Relaxed structures: Cs4LiAgV2O8

A uniaxial stress strained Cs4LiAgV2O8 along [100]. Positive strain is tensile. Indices refer to the conventional cell of the ordered crystal (Cm). The atoms and the rest of the lattice relaxed, so that the only stress is the imposed one.

Cs4LiAgV2O8 (Cm), -3% uniaxial strain along [100], relaxed in PBEsol (VASP):
{"group": "Cm", "cell": {"a": 11.998, "b": 6.047, "c": 8.438, "beta": 90.1}, "sites": [["Ag", "2a", 0.2845, 0.5, 0.1806], ["Cs", "2a", 0.0639, 0, 0.0997], ["Cs", "2a", 0.1034, 0.5, 0.4609], ["Cs", "2a", 0.3829, 0, 0.9588], ["Cs", "2a", 0.4376, 0.5, 0.5992], ["Li", "2a", 0.203, 0, 0.672], ["O", "2a", 0.1165, 0.5, 0.0586], ["O", "2a", 0.1711, 0, 0.432], ["O", "2a", 0.3335, 0.5, 0.9095], ["O", "2a", 0.3626, 0, 0.601], ["O", "4b", 0.1542, 0.2675, 0.776], ["O", "4b", 0.3642, 0.2305, 0.314], ["V", "2a", 0.1903, 0.5, 0.8799], ["V", "2a", 0.3137, 0, 0.4099]]}

Cs4LiAgV2O8 (Cm), -1.5% uniaxial strain along [100], relaxed in PBEsol (VASP):
{"group": "Cm", "cell": {"a": 12.183, "b": 6.03, "c": 8.372, "beta": 90.02}, "sites": [["Ag", "2a", 0.2854, 0.5, 0.1806], ["Cs", "2a", 0.0637, 0, 0.0987], ["Cs", "2a", 0.1021, 0.5, 0.4587], ["Cs", "2a", 0.3847, 0, 0.9605], ["Cs", "2a", 0.4389, 0.5, 0.5997], ["Li", "2a", 0.2026, 0, 0.672], ["O", "2a", 0.1178, 0.5, 0.0617], ["O", "2a", 0.1738, 0, 0.4297], ["O", "2a", 0.3304, 0.5, 0.9071], ["O", "2a", 0.3613, 0, 0.603], ["O", "4b", 0.1521, 0.267, 0.7763], ["O", "4b", 0.3657, 0.2307, 0.3138], ["V", "2a", 0.1891, 0.5, 0.8802], ["V", "2a", 0.3146, 0, 0.4098]]}

Cs4LiAgV2O8 (Cm), +1.5% uniaxial strain along [100], relaxed in PBEsol (VASP):
{"group": "Cm", "cell": {"a": 12.554, "b": 5.992, "c": 8.263, "beta": 90.16}, "sites": [["Ag", "2a", 0.2869, 0.5, 0.82], ["Cs", "2a", 0.0644, 0, 0.9015], ["Cs", "2a", 0.1003, 0.5, 0.5449], ["Cs", "2a", 0.388, 0, 0.0373], ["Cs", "2a", 0.4403, 0.5, 0.3987], ["Li", "2a", 0.2019, 0, 0.3283], ["O", "2a", 0.1203, 0.5, 0.9328], ["O", "2a", 0.1791, 0, 0.5746], ["O", "2a", 0.3243, 0.5, 0.0978], ["O", "2a", 0.3587, 0, 0.3934], ["O", "4b", 0.1486, 0.2661, 0.2232], ["O", "4b", 0.3679, 0.2314, 0.6863], ["V", "2a", 0.1867, 0.5, 0.1194], ["V", "2a", 0.3162, 0, 0.5902]]}

Cs4LiAgV2O8 (Cm), +3% uniaxial strain along [100], relaxed in PBEsol (VASP):
{"group": "Cm", "cell": {"a": 12.739, "b": 5.975, "c": 8.214, "beta": 90.39}, "sites": [["Ag", "2a", 0.288, 0.5, 0.8212], ["Cs", "2a", 0.0655, 0, 0.9009], ["Cs", "2a", 0.1, 0.5, 0.546], ["Cs", "2a", 0.3898, 0, 0.0364], ["Cs", "2a", 0.4405, 0.5, 0.3985], ["Li", "2a", 0.2014, 0, 0.3281], ["O", "2a", 0.1217, 0.5, 0.9298], ["O", "2a", 0.1815, 0, 0.5762], ["O", "2a", 0.3213, 0.5, 0.101], ["O", "2a", 0.3572, 0, 0.3919], ["O", "4b", 0.1467, 0.2656, 0.2227], ["O", "4b", 0.3686, 0.2318, 0.6867], ["V", "2a", 0.1855, 0.5, 0.1192], ["V", "2a", 0.3167, 0, 0.5903]]}

Cs4LiAgV2O8 (Cm), +3% uniaxial strain along [100], other dimensions held, relaxed in PBEsol (VASP):
{"group": "Cm", "cell": {"a": 12.74, "b": 6.01, "c": 8.316, "beta": 90.08}, "sites": [["Ag", "2a", 0.2879, 0.5, 0.8216], ["Cs", "2a", 0.0672, 0, 0.9029], ["Cs", "2a", 0.1011, 0.5, 0.5441], ["Cs", "2a", 0.389, 0, 0.0366], ["Cs", "2a", 0.4379, 0.5, 0.3997], ["Li", "2a", 0.2019, 0, 0.3282], ["O", "2a", 0.1221, 0.5, 0.934], ["O", "2a", 0.1798, 0, 0.5737], ["O", "2a", 0.3232, 0.5, 0.0979], ["O", "2a", 0.3574, 0, 0.3938], ["O", "4b", 0.1498, 0.2667, 0.2229], ["O", "4b", 0.3652, 0.2311, 0.6854], ["V", "2a", 0.1874, 0.5, 0.1195], ["V", "2a", 0.315, 0, 0.5894]]}
